Relaxed structures: Pd2In3

The amount of Sn in Pd2In3 was varied, by putting it in place of one Pd atom in cells of 30, 15 and 10 atoms. In each cell the atoms and the lattice relaxed.

Pd2In3 (P-3m1), relaxed in LDA (Quantum ESPRESSO):
{"group": "P-3m1", "cell": {"a": 4.466, "c": 5.463}, "sites": [["In", "1a", 0, 0, 0], ["In", "2d", "1/3", "2/3", 0.644], ["Pd", "2d", "1/3", "2/3", 0.1495]]}

Pd2In3 (P-3m1), relaxed in r2SCAN+SOC (our DFT code):
{"group": "P-3m1", "cell": {"a": 4.548, "c": 5.569}, "sites": [["In", "1a", 0, 0, 0], ["In", "2d", "1/3", "2/3", 0.6445], ["Pd", "2d", "1/3", "2/3", 0.1501]]}

Sn substituting for Pd in Pd2In3 (P-3m1), 8.33% Sn, relaxed in r2SCAN (our DFT code):
{"group": "P31m", "cell": {"a": 8.006, "c": 11.117}, "sites": [["In", "1a", 0, 0, 0.1941], ["In", "1a", 0, 0, 0.6697], ["In", "2b", "1/3", "2/3", 0.1778], ["In", "2b", "1/3", "2/3", 0.6713], ["In", "3c", 0, 0.3356, 0.4975], ["In", "3c", 0, 0.3592, 0.0166], ["In", "3c", 0, 0.6388, 0.8175], ["In", "3c", 0, 0.6648, 0.3217], ["Pd", "1a", 0, 0, 0.4301], ["Pd", "2b", "1/3", "2/3", 0.4227], ["Pd", "2b", "1/3", "2/3", 0.9239], ["Pd", "3c", 0, 0.6697, 0.5737], ["Pd", "3c", 0, 0.694, 0.0688], ["Sn", "1a", 0, 0, 0.9275]]}

Sn substituting for Pd in Pd2In3 (P-3m1), 8.33% Sn, relaxed in PBEsol (our DFT code):
{"group": "P31m", "cell": {"a": 7.962, "c": 11.048}, "sites": [["In", "1a", 0, 0, 0.194], ["In", "1a", 0, 0, 0.6702], ["In", "2b", "1/3", "2/3", 0.1784], ["In", "2b", "1/3", "2/3", 0.672], ["In", "3c", 0, 0.3354, 0.4975], ["In", "3c", 0, 0.3587, 0.017], ["In", "3c", 0, 0.6391, 0.8171], ["In", "3c", 0, 0.6647, 0.321], ["Pd", "1a", 0, 0, 0.4307], ["Pd", "2b", "1/3", "2/3", 0.4239], ["Pd", "2b", "1/3", "2/3", 0.9249], ["Pd", "3c", 0, 0.6695, 0.5726], ["Pd", "3c", 0, 0.6934, 0.0678], ["Sn", "1a", 0, 0, 0.9277]]}

Sn substituting for Pd in Pd2In3 (P-3m1), 8.33% Sn, relaxed in r2SCAN+SOC (our DFT code):
{"group": "P31m", "cell": {"a": 8.003, "c": 11.113}, "sites": [["In", "1a", 0, 0, 0.194], ["In", "1a", 0, 0, 0.6696], ["In", "2b", "1/3", "2/3", 0.1778], ["In", "2b", "1/3", "2/3", 0.6713], ["In", "3c", 0, 0.3356, 0.4976], ["In", "3c", 0, 0.3591, 0.0167], ["In", "3c", 0, 0.6386, 0.8174], ["In", "3c", 0, 0.6648, 0.3217], ["Pd", "1a", 0, 0, 0.43], ["Pd", "2b", "1/3", "2/3", 0.4227], ["Pd", "2b", "1/3", "2/3", 0.9239], ["Pd", "3c", 0, 0.6697, 0.5737], ["Pd", "3c", 0, 0.694, 0.0688], ["Sn", "1a", 0, 0, 0.9273]]}

Sn substituting for Pd in Pd2In3 (P-3m1), 8.33% Sn, relaxed in HSE06 (our DFT code):
{"group": "P31m", "cell": {"a": 8.013, "c": 11.11}, "sites": [["In", "1a", 0, 0, 0.1944], ["In", "1a", 0, 0, 0.6702], ["In", "2b", "1/3", "2/3", 0.1779], ["In", "2b", "1/3", "2/3", 0.6715], ["In", "3c", 0, 0.3358, 0.4976], ["In", "3c", 0, 0.3596, 0.0164], ["In", "3c", 0, 0.6398, 0.8174], ["In", "3c", 0, 0.665, 0.3215], ["Pd", "1a", 0, 0, 0.4307], ["Pd", "2b", "1/3", "2/3", 0.4232], ["Pd", "2b", "1/3", "2/3", 0.9247], ["Pd", "3c", 0, 0.6701, 0.5733], ["Pd", "3c", 0, 0.6946, 0.0675], ["Sn", "1a", 0, 0, 0.9287]]}

Sn substituting for Pd in Pd2In3 (P-3m1), 8.33% Sn, relaxed in LDA (SIESTA):
{"group": "P31m", "cell": {"a": 7.904, "c": 10.991}, "sites": [["In", "1a", 0, 0, 0.1941], ["In", "1a", 0, 0, 0.6704], ["In", "2b", "1/3", "2/3", 0.1785], ["In", "2b", "1/3", "2/3", 0.6721], ["In", "3c", 0, 0.3355, 0.4974], ["In", "3c", 0, 0.3582, 0.0173], ["In", "3c", 0, 0.6385, 0.8169], ["In", "3c", 0, 0.6646, 0.3208], ["Pd", "1a", 0, 0, 0.4307], ["Pd", "2b", "1/3", "2/3", 0.4237], ["Pd", "2b", "1/3", "2/3", 0.925], ["Pd", "3c", 0, 0.6695, 0.5725], ["Pd", "3c", 0, 0.6925, 0.0683], ["Sn", "1a", 0, 0, 0.9264]]}

Sn substituting for Pd in Pd2In3 (P-3m1), 16.7% Sn, relaxed in r2SCAN (our DFT code):
15
Lattice="-2.3418 -4.0561 5.6074 4.6835 0 5.6074 -2.3418 4.0561 5.6074" pbc="T T T"
In 0.16 0.085 5.454
Pd 2.342 -1.352 6.357
Sn -2.342 -1.352 6.489
Pd 0 2.704 6.555
In 0.168 -2.809 7.653
In 2.167 1.259 7.653
In -2.335 1.55 7.653
In 2.342 -1.352 9.081
In 0 2.704 9.26
In -2.342 -1.352 9.389
Pd 0.151 -2.584 10.434
Pd 2.37 1.161 10.434
Pd -2.521 1.423 10.434
In -0.154 0.096 11.061
In 2.336 3.875 11.061

Sn substituting for Pd in Pd2In3 (P-3m1), 16.7% Sn, relaxed in PBEsol (our DFT code):
15
Lattice="-2.3272 -4.0309 5.5733 4.6545 0 5.5733 -2.3272 4.0309 5.5733" pbc="T T T"
In 0.156 0.086 5.42
Pd 2.327 -1.344 6.313
Sn -2.327 -1.344 6.435
Pd 0 2.687 6.504
In 0.163 -2.789 7.611
In 2.158 1.254 7.611
In -2.32 1.536 7.611
In 2.327 -1.344 9.025
In 0 2.687 9.199
In -2.327 -1.344 9.32
Pd 0.148 -2.576 10.383
Pd 2.349 1.16 10.383
Pd -2.497 1.416 10.383
In -0.153 0.092 10.993
In 2.324 3.853 10.993

Sn substituting for Pd in Pd2In3 (P-3m1), 16.7% Sn, relaxed in r2SCAN+SOC (our DFT code):
15
Lattice="-2.3404 -4.0536 5.6062 4.6807 0 5.6062 -2.3404 4.0536 5.6062" pbc="T T T"
In 0.158 0.084 5.453
Pd 2.34 -1.351 6.356
Sn -2.34 -1.351 6.493
Pd 0 2.702 6.554
In 0.17 -2.808 7.65
In 2.164 1.257 7.65
In -2.334 1.551 7.65
In 2.34 -1.351 9.081
In 0 2.702 9.259
In -2.34 -1.351 9.389
Pd 0.149 -2.584 10.43
Pd 2.368 1.163 10.43
Pd -2.517 1.421 10.43
In -0.152 0.095 11.059
In 2.334 3.875 11.059

Sn substituting for Pd in Pd2In3 (P-3m1), 16.7% Sn, relaxed in HSE06 (our DFT code):
15
Lattice="-2.3481 -4.067 5.5867 4.6962 0 5.5867 -2.3481 4.067 5.5867" pbc="T T T"
In 0.173 0.089 5.433
Pd 2.348 -1.356 6.317
Sn -2.348 -1.356 6.436
Pd 0 2.711 6.515
In 0.156 -2.817 7.635
In 2.179 1.273 7.635
In -2.335 1.544 7.635
In 2.348 -1.356 9.03
In 0 2.711 9.216
In -2.348 -1.356 9.338
Pd 0.165 -2.578 10.422
Pd 2.381 1.146 10.422
Pd -2.546 1.432 10.422
In -0.164 0.105 11.02
In 2.339 3.873 11.02

Sn substituting for Pd in Pd2In3 (P-3m1), 16.7% Sn, relaxed in LDA (SIESTA):
15
Lattice="-2.3084 -3.9983 5.5487 4.6168 0 5.5487 -2.3084 3.9983 5.5487" pbc="T T T"
In 0.146 0.081 5.393
Pd 2.308 -1.333 6.289
Sn -2.308 -1.333 6.432
Pd 0 2.666 6.472
In 0.172 -2.768 7.576
In 2.134 1.235 7.576
In -2.305 1.533 7.576
In 2.308 -1.333 8.993
In 0 2.666 9.158
In -2.308 -1.333 9.283
Pd 0.137 -2.565 10.33
Pd 2.327 1.164 10.33
Pd -2.463 1.401 10.33
In -0.143 0.085 10.942
In 2.306 3.831 10.942

Sn substituting for Pd in Pd2In3 (P-3m1), 25% Sn, relaxed in r2SCAN (our DFT code):
10
Lattice="4.5008 0 0 -2.2504 3.8978 0 0 0 12.8986" pbc="T T T"
Sn 0 2.599 1.327
In 2.25 1.299 2.876
In 0 2.599 4.579
Pd 2.25 1.299 5.69
In 0 0 6.574
Pd 0 2.599 7.467
In 2.25 1.299 8.547
In 0 2.599 10.298
Pd 2.25 1.299 11.255
In 0 0 12.328

Sn substituting for Pd in Pd2In3 (P-3m1), 25% Sn, relaxed in PBEsol (our DFT code):
10
Lattice="4.4769 0 0 -2.2385 3.8771 0 0 0 12.7433" pbc="T T T"
Sn 0 2.585 1.215
In 2.238 1.292 2.833
In 0 2.585 4.509
Pd 2.238 1.292 5.642
In 0 0 6.495
Pd 0 2.585 7.38
In 2.238 1.292 8.473
In 0 2.585 10.196
Pd 2.238 1.292 11.177
In 0 0 12.168

Sn substituting for Pd in Pd2In3 (P-3m1), 25% Sn, relaxed in LDA (Quantum ESPRESSO):
10
Lattice="4.4069 0 0 -2.2035 3.8165 0 0 0 12.6206" pbc="T T T"
Sn 0 2.544 1.206
In 2.203 1.272 2.808
In 0 2.544 4.459
Pd 2.203 1.272 5.573
In 0 0 6.435
Pd 0 2.544 7.317
In 2.203 1.272 8.393
In 0 2.544 10.091
Pd 2.203 1.272 11.067
In 0 0 12.063

Sn substituting for Pd in Pd2In3 (P-3m1), 25% Sn, relaxed in r2SCAN+SOC (our DFT code):
10
Lattice="4.4983 0 0 -2.2491 3.8956 0 0 0 12.8976" pbc="T T T"
Sn 0 2.597 1.329
In 2.249 1.299 2.876
In 0 2.597 4.579
Pd 2.249 1.299 5.688
In 0 0 6.575
Pd 0 2.597 7.467
In 2.249 1.299 8.547
In 0 2.597 10.296
Pd 2.249 1.299 11.253
In 0 0 12.327

Sn substituting for Pd in Pd2In3 (P-3m1), 25% Sn, relaxed in HSE06 (our DFT code):
10
Lattice="4.5248 0 0 -2.2624 3.9185 0 0 0 12.7896" pbc="T T T"
Sn 0 2.612 1.271
In 2.262 1.306 2.842
In 0 2.612 4.539
Pd 2.262 1.306 5.659
In 0 0 6.518
Pd 0 2.612 7.404
In 2.262 1.306 8.482
In 0 2.612 10.23
Pd 2.262 1.306 11.19
In 0 0 12.207
